Relaxed structures: DyMn2O6

In DyMn2O6, every Mn atom was replaced by V, Fe or Ni. Each began in the structure of DyMn2O6, and the atoms and the lattice relaxed within its symmetry.

DyMn2O6 (P-31m), spin-polarized, relaxed in PBEsol (our DFT code):
{"group": "P-31m", "cell": {"a": 4.857, "c": 4.751}, "sites": [["Dy", "1a", 0, 0, 0], ["Mn", "2d", "1/3", "2/3", 0.5], ["O", "6k", 0, 0.3639, 0.2826]]}

DyMn2O6 (P-31m), spin-polarized, relaxed in r2SCAN (VASP):
{"group": "P-31m", "cell": {"a": 4.879, "c": 4.798}, "sites": [["Dy", "1a", 0, 0, 0], ["Mn", "2d", "1/3", "2/3", 0.5], ["O", "6k", 0, 0.3624, 0.2831]]}

DyV2O6 (P-31m), spin-polarized, unstable to distortion according to a learned potential, relaxed in r2SCAN (VASP):
{"group": "P-31m", "cell": {"a": 4.957, "c": 4.873}, "sites": [["Dy", "1a", 0, 0, 0], ["O", "6k", 0, 0.3674, 0.2854], ["V", "2d", "1/3", "2/3", 0.5]]}

DyFe2O6 (P-31m), spin-polarized, relaxed in r2SCAN (VASP):
{"group": "P-31m", "cell": {"a": 4.853, "c": 4.87}, "sites": [["Dy", "1a", 0, 0, 0], ["Fe", "2d", "1/3", "2/3", 0.5], ["O", "6k", 0, 0.369, 0.2894]]}

DyNi2O6 (P-31m), spin-polarized, relaxed in r2SCAN (VASP):
{"group": "P-31m", "cell": {"a": 4.789, "c": 4.81}, "sites": [["Dy", "1a", 0, 0, 0], ["Ni", "2d", "1/3", "2/3", 0.5], ["O", "6k", 0, 0.3645, 0.285]]}
